Crystal record: PbHgSe2 (I4/mcm)

This crystal was modelled from PbCdTe2 (I4/mcm; itself made from InTe by substitution) by replacing Te by Se, then replacing Cd by Hg.

Structure relaxed by r2SCAN in the program VASP. Also run on that structure: MS2 (VASP). Relaxed separately: PBE (Quantum ESPRESSO) and the machine-learned potential PET-OMat-S.

Computing times, on virtual CPUs of a shared server
Method | k-points | One run
r2SCAN (VASP) | 5×5×5 | not given
r2SCAN (GPAW) | 5×5×5 | 3.1 min on 6 CPUs
PBE (Quantum ESPRESSO) | 5×5×5 | not given
MS2 (VASP) | 5×5×5 | not given
HSE06@PBE (GPAW) | 3×3×3 | 2.3 min on 2 CPUs
PET-OMat-S | n/a | under 1 s on 1 CPU
One run is the wall time to compute the 8-atom cell from scratch, at fixed geometry with those k-points, plus any analysis of its bands, orbitals and charges, which differs between methods.

A machine-learned potential finds that this structure, once disturbed, distorts and gains at least 36 meV per atom. Spin-orbit coupling is left out of the properties listed below, though the crystal holds Hg and Pb.

The crystal is tetragonal (I4/mcm). Its primitive cell in POSCAR format:
PbHgSe2
1.0
-3.7799 3.7799 3.5969
3.7799 -3.7799 3.5969
3.7799 3.7799 -3.5969
Hg Se Pb
2 4 2
Direct
0.25 0.75 0.5
0.75 0.25 0.5
0.6916 0.1916 0.8831
0.1916 0.3084 0.5
0.8084 0.6916 0.5
0.3084 0.8084 0.1169
0.75 0.75 0
0.25 0.25 0

At 0 K, PET-OMat-S finds it unstable, with imaginary vibration at the zone centre (down to 49i cm⁻¹).

Property | Method and value
Band gap (eV) | r2SCAN gives 0.38, PBE gives 0.18, MS2 gives 0.22
Formation energy (eV/atom) | r2SCAN gives −0.320, PBE gives −0.231, PET-OMat-S gives −0.237
Volume per atom (Å³) | r2SCAN gives 25.70, PBE gives 26.17, PET-OMat-S gives 26.24
Harmonic-mean electron mass (m_e) | r2SCAN gives 0.238
Harmonic-mean hole mass (m_e) | r2SCAN gives 0.40

In r2SCAN the gap is direct; the valence edge is mainly Se p and Pb s; the conduction edge is mainly Pb p and Se p.